Relaxed structures: AgNiIn2

In AgNiIn2 at 16 GPa, every In atom was replaced by Al or Au. Each began in the structure of AgNiIn2, and the atoms and the lattice relaxed at 16 GPa within its symmetry.

AgNiIn2 (Pmm2), at 16 GPa, relaxed in r2SCAN (VASP):
{"group": "Pmm2", "cell": {"a": 2.966, "b": 4.118, "c": 5.259}, "sites": [["Ag", "1a", 0, 0, 0.8251], ["In", "1b", 0, 0.5, 0.4877], ["In", "1d", 0.5, 0.5, 0.0179], ["Ni", "1c", 0.5, 0, 0.3359]]}

AgNiIn2 (Pmm2), at 16 GPa, relaxed in PBEsol (VASP):
{"group": "Pmm2", "cell": {"a": 2.946, "b": 4.103, "c": 5.202}, "sites": [["Ag", "1a", 0, 0, 0.8259], ["In", "1b", 0, 0.5, 0.4883], ["In", "1d", 0.5, 0.5, 0.0166], ["Ni", "1c", 0.5, 0, 0.3359]]}

AgNiIn2 (Pmm2), at 16 GPa, relaxed in LDA (SIESTA):
{"group": "Pmm2", "cell": {"a": 2.909, "b": 4.084, "c": 5.159}, "sites": [["Ag", "1a", 0, 0, 0.8246], ["In", "1b", 0, 0.5, 0.4883], ["In", "1d", 0.5, 0.5, 0.0177], ["Ni", "1c", 0.5, 0, 0.3361]]}

AgNiAl2 (Pmm2), at 16 GPa, relaxed in r2SCAN (VASP):
{"group": "Pmm2", "cell": {"a": 2.73, "b": 3.952, "c": 4.78}, "sites": [["Ag", "1a", 0, 0, 0.8285], ["Al", "1b", 0, 0.5, 0.4863], ["Al", "1d", 0.5, 0.5, 0.0206], ["Ni", "1c", 0.5, 0, 0.3313]]}

AgNiAl2 (Pmm2), at 16 GPa, relaxed in PBEsol (VASP):
{"group": "Pmm2", "cell": {"a": 2.73, "b": 3.933, "c": 4.773}, "sites": [["Ag", "1a", 0, 0, 0.8286], ["Al", "1b", 0, 0.5, 0.4863], ["Al", "1d", 0.5, 0.5, 0.0198], ["Ni", "1c", 0.5, 0, 0.3319]]}

AgNiAl2 (Pmm2), at 16 GPa, relaxed in LDA (SIESTA):
{"group": "Pmm2", "cell": {"a": 2.708, "b": 3.906, "c": 4.718}, "sites": [["Ag", "1a", 0, 0, 0.8285], ["Al", "1b", 0, 0.5, 0.4859], ["Al", "1d", 0.5, 0.5, 0.0203], ["Ni", "1c", 0.5, 0, 0.3319]]}

AgNiAu2 (Pmm2), at 16 GPa, relaxed in r2SCAN (VASP) (doubtful: two programs disagree under PBEsol):
{"group": "Pmm2", "cell": {"a": 2.773, "b": 4.424, "c": 4.753}, "sites": [["Ag", "1a", 0, 0, 0.832], ["Au", "1b", 0, 0.5, 0.4923], ["Au", "1d", 0.5, 0.5, 0.0061], ["Ni", "1c", 0.5, 0, 0.3363]]}

AgNiAu2 (Pmm2), at 16 GPa, relaxed in PBEsol (VASP) (doubtful: two programs disagree under PBEsol):
{"group": "Pmm2", "cell": {"a": 2.747, "b": 4.4, "c": 4.709}, "sites": [["Ag", "1a", 0, 0, 0.8324], ["Au", "1b", 0, 0.5, 0.4926], ["Au", "1d", 0.5, 0.5, 0.0052], ["Ni", "1c", 0.5, 0, 0.3364]]}

AgNiAu2 (Pmm2), at 16 GPa, relaxed in LDA (SIESTA):
{"group": "Pmm2", "cell": {"a": 2.732, "b": 4.364, "c": 4.7}, "sites": [["Ag", "1a", 0, 0, 0.8319], ["Au", "1b", 0, 0.5, 0.493], ["Au", "1d", 0.5, 0.5, 0.0057], ["Ni", "1c", 0.5, 0, 0.3361]]}
